Relaxed structures: Al3V3N8

A uniaxial stress strained Al3V3N8 along [1-100]. Positive strain is tensile. The atoms and the rest of the lattice relaxed, so that the only stress is the imposed one.

Al3V3N8 (P-6), -1.6% uniaxial strain along [1-100], relaxed in PBEsol (VASP):
{"group": "Pm", "cell": {"a": 7.943, "b": 3.124, "c": 7.947, "beta": 118.74}, "sites": [["Al", "1a", 0.1714, 0, 0.4201], ["Al", "1a", 0.2374, 0, 0.8319], ["Al", "1a", 0.5892, 0, 0.7578], ["N", "1a", 0.3262, 0, 0.295], ["N", "1a", 0.336, 0, 0.6718], ["N", "1a", 0.7167, 0, 0.0341], ["N", "1a", 0.9635, 0, 0.6674], ["N", "1b", 0.0191, 0.5, 0.3297], ["N", "1b", 0.2982, 0.5, 0.9832], ["N", "1b", 0.6634, 0.5, 0.3271], ["N", "1b", 0.6766, 0.5, 0.6905], ["V", "1b", 0.3978, 0.5, 0.2302], ["V", "1b", 0.7761, 0.5, 0.1694], ["V", "1b", 0.8285, 0.5, 0.5919]]}

Al3V3N8 (P-6), -0.8% uniaxial strain along [1-100], relaxed in PBEsol (VASP):
{"group": "Pm", "cell": {"a": 7.984, "b": 3.12, "c": 7.984, "beta": 119.37}, "sites": [["Al", "1a", 0.1693, 0, 0.7603], ["Al", "1a", 0.2422, 0, 0.4118], ["Al", "1a", 0.5838, 0, 0.829], ["N", "1a", 0.329, 0, 0.0355], ["N", "1a", 0.3308, 0, 0.6655], ["N", "1a", 0.7068, 0, 0.674], ["N", "1a", 0.9658, 0, 0.2872], ["N", "1b", 0.0169, 0.5, 0.6978], ["N", "1b", 0.308, 0.5, 0.3235], ["N", "1b", 0.6698, 0.5, 0.3349], ["N", "1b", 0.6736, 0.5, 0.9818], ["V", "1b", 0.404, 0.5, 0.1711], ["V", "1b", 0.7701, 0.5, 0.6009], ["V", "1b", 0.83, 0.5, 0.2266]]}

Al3V3N8 (P-6), +0.8% uniaxial strain along [1-100], relaxed in PBEsol (VASP):
{"group": "Pm", "cell": {"a": 7.985, "b": 3.111, "c": 8.061, "beta": 119.68}, "sites": [["Al", "1a", 0.4131, 0, 0.1709], ["Al", "1a", 0.7557, 0, 0.5845], ["Al", "1a", 0.8302, 0, 0.2394], ["N", "1a", 0.0332, 0, 0.7107], ["N", "1a", 0.2947, 0, 0.3289], ["N", "1a", 0.6678, 0, 0.3324], ["N", "1a", 0.6747, 0, 0.9645], ["N", "1b", 0.323, 0.5, 0.018], ["N", "1b", 0.3319, 0.5, 0.6678], ["N", "1b", 0.6905, 0.5, 0.6737], ["N", "1b", 0.9843, 0.5, 0.3044], ["V", "1b", 0.1701, 0.5, 0.7735], ["V", "1b", 0.232, 0.5, 0.4031], ["V", "1b", 0.5989, 0.5, 0.8283]]}

Al3V3N8 (P-6), +1.6% uniaxial strain along [1-100], relaxed in PBEsol (VASP):
{"group": "Pm", "cell": {"a": 7.946, "b": 3.107, "c": 8.098, "beta": 119.34}, "sites": [["Al", "1a", 0.4059, 0, 0.2369], ["Al", "1a", 0.758, 0, 0.1712], ["Al", "1a", 0.8279, 0, 0.5811], ["N", "1a", 0.0341, 0, 0.3326], ["N", "1a", 0.288, 0, 0.9634], ["N", "1a", 0.6625, 0, 0.3311], ["N", "1a", 0.6804, 0, 0.7121], ["N", "1b", 0.3172, 0.5, 0.303], ["N", "1b", 0.3386, 0.5, 0.6693], ["N", "1b", 0.6968, 0.5, 0.0189], ["N", "1b", 0.9834, 0.5, 0.6704], ["V", "1b", 0.1715, 0.5, 0.4064], ["V", "1b", 0.2289, 0.5, 0.8273], ["V", "1b", 0.6068, 0.5, 0.7761]]}

Al3V3N8 (P-6), +1.6% uniaxial strain along [1-100], other dimensions held, relaxed in PBEsol (VASP):
{"group": "Pm", "cell": {"a": 8.023, "b": 3.116, "c": 8.119, "beta": 119.61}, "sites": [["Al", "1a", 0.413, 0, 0.1721], ["Al", "1a", 0.7565, 0, 0.5837], ["Al", "1a", 0.8289, 0, 0.238], ["N", "1a", 0.0343, 0, 0.7115], ["N", "1a", 0.2943, 0, 0.3299], ["N", "1a", 0.6676, 0, 0.3322], ["N", "1a", 0.6745, 0, 0.9632], ["N", "1b", 0.3229, 0.5, 0.0185], ["N", "1b", 0.3319, 0.5, 0.6681], ["N", "1b", 0.6905, 0.5, 0.6731], ["N", "1b", 0.9839, 0.5, 0.3042], ["V", "1b", 0.1715, 0.5, 0.775], ["V", "1b", 0.2312, 0.5, 0.4038], ["V", "1b", 0.5989, 0.5, 0.8268]]}
